Relaxed structures: MgZnO2

Biaxial strain was applied to MgZnO2 in the (001) plane. Positive strain is tensile. The atoms and the rest of the lattice relaxed, so that the only stress is the imposed one.

MgZnO2 (I-42d), -0.75% biaxial strain in the (001) plane, relaxed in PBEsol (VASP):
{"group": "I-42d", "cell": {"a": 4.508, "c": 9.29}, "sites": [["Mg", "4b", 0, 0, 0.5], ["O", "8d", 0.2475, 0.75, 0.625], ["Zn", "4a", 0, 0, 0]]}

MgZnO2 (I-42d), -0.75% biaxial strain in the (001) plane, relaxed in LDA (SIESTA):
{"group": "I-42d", "cell": {"a": 4.461, "c": 9.266}, "sites": [["Mg", "4b", 0, 0, 0.5], ["O", "8d", 0.2494, 0.75, 0.125], ["Zn", "4a", 0, 0, 0]]}

MgZnO2 (I-42d), +0.75% biaxial strain in the (001) plane, relaxed in PBEsol (VASP):
{"group": "I-42d", "cell": {"a": 4.576, "c": 9.089}, "sites": [["Mg", "4b", 0, 0, 0.5], ["O", "8d", 0.2476, 0.75, 0.625], ["Zn", "4a", 0, 0, 0]]}

MgZnO2 (I-42d), +0.75% biaxial strain in the (001) plane, relaxed in LDA (SIESTA):
{"group": "I-42d", "cell": {"a": 4.528, "c": 9.056}, "sites": [["Mg", "4b", 0, 0, 0.5], ["O", "8d", 0.2493, 0.75, 0.125], ["Zn", "4a", 0, 0, 0]]}

MgZnO2 (I-42d), +1.5% biaxial strain in the (001) plane, relaxed in PBEsol (VASP):
{"group": "I-42d", "cell": {"a": 4.61, "c": 8.983}, "sites": [["Mg", "4b", 0, 0, 0.5], ["O", "8d", 0.2477, 0.75, 0.625], ["Zn", "4a", 0, 0, 0]]}

MgZnO2 (I-42d), +1.5% biaxial strain in the (001) plane, relaxed in LDA (SIESTA):
{"group": "I-42d", "cell": {"a": 4.562, "c": 8.944}, "sites": [["Mg", "4b", 0, 0, 0.5], ["O", "8d", 0.2492, 0.75, 0.125], ["Zn", "4a", 0, 0, 0]]}

MgZnO2 (I-42d), +1.5% biaxial strain in the (001) plane, other dimensions held, relaxed in PBEsol (VASP):
{"group": "I-42d", "cell": {"a": 4.61, "c": 9.192}, "sites": [["Mg", "4b", 0, 0, 0.5], ["O", "8d", 0.248, 0.75, 0.625], ["Zn", "4a", 0, 0, 0]]}

MgZnO2 (I-42d), +1.5% biaxial strain in the (001) plane, other dimensions held, relaxed in LDA (SIESTA):
{"group": "I-42d", "cell": {"a": 4.562, "c": 9.162}, "sites": [["Mg", "4b", 0, 0, 0.5], ["O", "8d", 0.2487, 0.75, 0.125], ["Zn", "4a", 0, 0, 0]]}
